Relaxed structures: GeSSe

In GeSSe, a fraction x of the Ge atoms was replaced by Si. Every composition used one cell of 12 atoms with 4 of these sites, and the atoms and the lattice relaxed.

GeSSe (Cc), relaxed in HSE06 (our DFT code):
{"group": "Cc", "cell": {"a": 8.293, "b": 8.355, "c": 6.111, "beta": 130.75}, "sites": [["Ge", "4a", 0.3721, 0.379, 0.9998], ["S", "4a", 0.262, 0.3928, 0.2489], ["Se", "4a", 0.2409, 0.1325, 0.7513]]}

GeSSe (Cc), relaxed in mBEEF (VASP):
{"group": "Cc", "cell": {"a": 8.381, "b": 8.408, "c": 6.129, "beta": 131.16}, "sites": [["Ge", "4a", 0.3735, 0.382, 0.0009], ["S", "4a", 0.2631, 0.3946, 0.2458], ["Se", "4a", 0.2384, 0.1363, 0.7533]]}

GeSSe (Cc), relaxed in PBE0 (our DFT code):
{"group": "Cc", "cell": {"a": 8.278, "b": 8.342, "c": 6.103, "beta": 130.73}, "sites": [["Ge", "4a", 0.3721, 0.3789, 0.9998], ["S", "4a", 0.2616, 0.3926, 0.2488], ["Se", "4a", 0.2413, 0.1321, 0.7513]]}

GeSSe (Cc), relaxed in LDA (CP2K):
{"group": "Cc", "cell": {"a": 7.722, "b": 7.768, "c": 6.009, "beta": 128.23}, "sites": [["Ge", "4a", 0.3712, 0.3795, 0.0001], ["S", "4a", 0.2491, 0.3786, 0.2502], ["Se", "4a", 0.2547, 0.1188, 0.7497]]}

SiGe3S4Se4 (P1), relaxed in HSE06 (our DFT code):
12
Lattice="0.0795 -4.1581 4.5769 0.0805 4.1608 4.5792 -8.2627 -0.001 -0.1423" pbc="T T T"
S -7.384 0.89 1.036
Si -0.96 0.998 2.253
Se -5.024 -1.091 3.364
S -1.064 -0.831 3.353
Se -0.908 2.99 3.357
Ge -2.97 -0.986 4.526
Ge -7.157 3.133 4.455
Se -7.063 1.084 5.616
Se -2.85 -3.048 5.684
S -3.089 0.917 5.686
Ge -5.019 1.009 6.799
S -5.128 -0.897 7.955

SiGe3S4Se4 (P1), relaxed in PBEsol (our DFT code):
12
Lattice="0.069 -4.0582 4.5684 0.0702 4.0608 4.5707 -8.0529 -0.0013 -0.1268" pbc="T T T"
S -7.142 0.924 1.055
Se -2.921 1.028 1.115
Si -0.939 0.972 2.251
S -0.986 -0.866 3.349
Se -0.949 2.974 3.346
Se -4.969 -1.006 3.365
Ge -2.903 -0.959 4.523
Ge -6.976 3.057 4.46
Se -6.953 0.994 5.613
S -2.963 0.956 5.68
Ge -4.901 0.984 6.797
S -4.949 -0.933 7.953

SiGe3S4Se4 (P1), relaxed in r2SCAN (our DFT code):
12
Lattice="0.0731 -4.1284 4.5776 0.0741 4.1309 4.5797 -8.2005 -0.001 -0.1319" pbc="T T T"
S -7.313 0.904 1.046
Si -0.954 0.989 2.254
Se -5.012 -1.067 3.37
S -1.043 -0.843 3.356
Se -0.924 2.983 3.359
Ge -2.954 -0.976 4.53
Ge -7.104 3.112 4.464
Se -7.036 1.06 5.626
Se -2.855 -3.042 5.687
S -3.056 0.931 5.691
Ge -4.988 1 6.808
S -5.08 -0.912 7.963

SiGeS2Se2 (P1), relaxed in HSE06 (our DFT code):
12
Lattice="0.0806 -4.138 4.5306 0.0807 4.1424 4.5344 -8.2202 -0.0002 -0.1426" pbc="T T T"
S -7.33 0.91 1.04
Si -0.954 0.995 2.25
Se -5.015 -1.152 3.274
S -1.056 -0.833 3.349
Se -0.905 2.988 3.347
Ge -7.094 3.14 4.41
Ge -2.984 -1 4.479
Se -2.848 -3.051 5.646
S -3.14 0.912 5.643
Se -6.958 1.089 5.577
Si -4.983 0.997 6.711
S -5.086 -0.831 7.81

SiGeS2Se2 (P1), relaxed in PBEsol (our DFT code):
12
Lattice="0.0707 -4.05 4.5103 0.0703 4.0545 4.5143 -8.037 0.0003 -0.1267" pbc="T T T"
S -7.119 0.947 1.052
Se -2.923 1.009 1.118
Si -0.935 0.972 2.242
Se -4.966 -1.076 3.261
S -0.981 -0.866 3.337
Se -0.948 2.976 3.327
Ge -6.941 3.076 4.404
Ge -2.922 -0.977 4.465
S -3.03 0.949 5.628
Se -6.871 1.011 5.567
Si -4.883 0.974 6.691
S -4.929 -0.864 7.786

SiGeS2Se2 (P1), relaxed in r2SCAN (our DFT code):
12
Lattice="0.0745 -4.1111 4.5332 0.0745 4.1158 4.5373 -8.1653 -0.0001 -0.1325" pbc="T T T"
S -7.269 0.923 1.05
Si -0.949 0.987 2.253
Se -5.003 -1.131 3.281
Se -0.921 2.982 3.349
S -1.036 -0.844 3.353
Ge -7.05 3.122 4.422
Ge -2.968 -0.991 4.486
Se -6.936 1.067 5.589
Se -2.854 -3.046 5.653
S -3.112 0.926 5.651
Si -4.957 0.989 6.722
S -5.044 -0.842 7.822

SiGeS2Se2 (P1), relaxed in mBEEF (VASP):
12
Lattice="0.0729 -4.1786 4.5373 0.0837 4.2002 4.5565 -8.3213 -0.0111 -0.1369" pbc="T T T"
S -7.446 0.881 1.061
Si -0.959 0.999 2.26
Se -5.056 -1.21 3.282
S -1.112 -0.815 3.357
Se -0.89 2.985 3.36
Ge -7.191 3.199 4.43
Ge -3.036 -0.985 4.489
Se -7.004 1.145 5.601
Se -2.848 -3.039 5.659
S -3.207 0.898 5.677
Si -5.041 1.004 6.739
S -5.194 -0.809 7.836

SiGeS2Se2 (P1), relaxed in PBE0 (our DFT code):
12
Lattice="0.0797 -4.1315 4.528 0.08 4.1362 4.5321 -8.2047 -0.0003 -0.1414" pbc="T T T"
S -7.314 0.91 1.04
Si -0.952 0.994 2.249
Se -5.009 -1.147 3.272
S -1.052 -0.833 3.348
Se -0.906 2.987 3.345
Ge -7.081 3.136 4.409
Ge -2.979 -0.998 4.478
Se -2.847 -3.049 5.643
S -3.132 0.912 5.641
Se -6.949 1.085 5.574
Si -4.975 0.996 6.709
S -5.075 -0.831 7.807

SiGeS2Se2 (P1), relaxed in LDA (CP2K):
12
Lattice="0.0674 -3.9007 4.5828 0.0659 3.9047 4.5866 -7.7481 0.0014 -0.1272" pbc="T T T"
Se -2.866 0.936 1.138
S -6.825 0.954 1.063
Si -0.898 0.932 2.277
Se -4.827 -0.994 3.325
S -0.909 -0.88 3.389
Ge -2.812 -0.938 4.537
Ge -6.687 2.965 4.475
Se -6.674 0.939 5.659
S -2.884 0.955 5.711
Si -4.705 0.935 6.798
S -4.717 -0.877 7.91
Se -0.886 -0.992 7.973

Si3GeS4Se4 (P1), relaxed in HSE06 (our DFT code):
12
Lattice="0.0818 -4.1181 4.4857 0.0807 4.1203 4.4876 -8.1833 0.001 -0.1428" pbc="T T T"
S -7.284 0.844 0.966
Se -2.915 1.068 1.125
Si -0.925 0.969 2.227
Se -5.006 -1.125 3.261
S -1.036 -0.853 3.33
Se -0.831 2.965 3.329
Si -7.053 3.133 4.344
Ge -2.968 -0.996 4.454
Se -6.943 1.15 5.465
S -3.126 0.915 5.614
Si -4.989 1.012 6.642
S -5.131 -0.825 7.744

Si3GeS4Se4 (P1), relaxed in PBEsol (our DFT code):
12
Lattice="0.0719 -4.041 4.4556 0.0704 4.043 4.4573 -8.02 0.0014 -0.1264" pbc="T T T"
S -7.094 0.877 0.975
Se -2.914 0.996 1.123
Si -0.911 0.947 2.213
Se -4.964 -1.054 3.24
S -0.969 -0.887 3.308
Se -0.876 2.955 3.306
Si -6.919 3.077 4.327
Ge -2.913 -0.975 4.432
Se -6.866 1.081 5.439
S -3.024 0.951 5.587
Si -4.898 0.992 6.607
S -4.993 -0.857 7.705

Si3GeS4Se4 (P1), relaxed in r2SCAN (our DFT code):
12
Lattice="0.0757 -4.0942 4.49 0.0746 4.0965 4.492 -8.1328 0.001 -0.1328" pbc="T T T"
S -7.228 0.853 0.977
Se -2.915 1.048 1.127
Si -0.923 0.961 2.23
Se -4.995 -1.107 3.271
S -1.018 -0.863 3.336
Se -0.846 2.961 3.33
Si -7.014 3.117 4.356
Ge -2.953 -0.989 4.464
Se -6.921 1.131 5.479
S -3.099 0.928 5.624
Si -4.963 1.005 6.655
S -5.095 -0.836 7.758

SiSSe (Cc), relaxed in HSE06 (our DFT code) (doubtful: two programs disagree under PBEsol):
{"group": "Cc", "cell": {"a": 8.139, "b": 8.198, "c": 5.917, "beta": 131.36}, "sites": [["S", "4a", 0.2674, 0.3969, 0.2499], ["Se", "4a", 0.236, 0.1377, 0.7502], ["Si", "4a", 0.3715, 0.3799, 0.9999]]}

SiSSe (Cc), relaxed in mBEEF (VASP):
{"group": "Cc", "cell": {"a": 8.242, "b": 8.296, "c": 5.95, "beta": 131.66}, "sites": [["S", "4a", 0.2721, 0.4007, 0.2505], ["Se", "4a", 0.2315, 0.1421, 0.7496], ["Si", "4a", 0.3715, 0.3802, 0.9999]]}

SiSSe (Cc), relaxed in PBE0 (our DFT code):
{"group": "Cc", "cell": {"a": 8.125, "b": 8.185, "c": 5.912, "beta": 131.33}, "sites": [["S", "4a", 0.2671, 0.3966, 0.2499], ["Se", "4a", 0.2364, 0.1374, 0.7503], ["Si", "4a", 0.3715, 0.3799, 0.9999]]}

SiSSe (Cc), relaxed in LDA (CP2K):
{"group": "Cc", "cell": {"a": 7.748, "b": 7.808, "c": 5.821, "beta": 129.88}, "sites": [["S", "4a", 0.2574, 0.3862, 0.2504], ["Se", "4a", 0.2469, 0.1276, 0.7496], ["Si", "4a", 0.3707, 0.3807, 0]]}
